Crystal record: HfPtPdAg (I-4m2)

HfPtPdAg was modelled from HfPtPdCu (I-4m2) by replacing Cu by Ag.

Method
Our DFT code relaxed the cell in r2SCAN, with our DFT code's soft PAW datasets, plane waves to 500 eV, Gaussian smearing of 0.1 eV. That geometry also served for RPA@r2SCAN (VASP). A copy was also relaxed with the hybrid HSE06 (our DFT code) and PBEsol (our DFT code).

Computing times, on virtual CPUs of a shared AMD EPYC server
Method | k-points | One run
r2SCAN (our DFT code) | 12×12×12 | 70 s on 1 CPU
PBEsol (our DFT code) | 12×12×12 | 45 s on 1 CPU
r2SCAN+rVV10 (our DFT code) | 12×12×12 | 48 s on 1 CPU
HSE06 (our DFT code) | 10×10×10 | 51 s on 8 CPUs
RPA@r2SCAN (VASP) | n/a | not given
PBEsol+DMFT (w2dynamics) | 14×14×14 | not given
One run is the wall time to compute the 4-atom cell from scratch, at fixed geometry with those k-points, plus any analysis of its bands, orbitals and charges, which differs between methods. The RPA's time for a cell covers about twenty starts of its program, on the primitive cell and several k-meshes, which count as one run. DMFT's k-points and times are for primitive cells, which can have fewer atoms, and one run covers its bands and all the iterations of its loop.

The RPA's numerical error is about 5 meV per atom in a crystal with a clear gap and 15 in one without, or at times three times that, so it doesn't resolve smaller differences. HSE06 tends to make a metal's bands too wide and its moments too large, so a GGA is often nearer to measurement. The density of states is a broadened average over interpolated bands, and can be 20% or more from the value at the Fermi level itself.

Properties
Property | Method and value
Formation energy (eV/atom) | r2SCAN gives −0.716, HSE06 gives −0.795, PBEsol gives −0.708, RPA@r2SCAN gives −0.704
Volume per atom (Å³) | r2SCAN gives 16.51, HSE06 gives 16.55, PBEsol gives 16.17
Bulk modulus (GPa) | HSE06 gives 182, PBEsol gives 196
Density of states at E_F (states/eV per atom) | r2SCAN gives 0.34, HSE06 gives 0.29, PBEsol gives 0.34
Shear modulus (GPa) | HSE06 gives 77, PBEsol gives 80
Debye temperature from elasticity (K) | HSE06 gives 298, PBEsol gives 304
Highest phonon at Γ (cm⁻¹) | r2SCAN gives 177, HSE06 gives 178, PBEsol gives 181

It has no band gap in r2SCAN. It has none in HSE06 either. Dynamical mean-field theory (PBEsol+DMFT in w2dynamics; U = 5.1 eV and J = 0.7 eV on Pd d) describes the paramagnet at 600 K. Such results depend on U and J. The paramagnet is a Fermi liquid. It has a mass enhancement of 1.0 and no large unscreened d moment.

Stability
At 0 K, r2SCAN finds no imaginary vibration at the zone centre.

Structure
The crystal is tetragonal (I-4m2). Its primitive cell in POSCAR format:
HfPtPdAg
1.0
-2.0484 -2.0484 3.9334
2.0484 2.0484 3.9334
-2.0484 2.0484 -3.9334
Ag Pd Hf Pt
1 1 1 1
Direct
0.5 0.5 0
0.25 0.75 0.5
0 0 0
0.75 0.25 0.5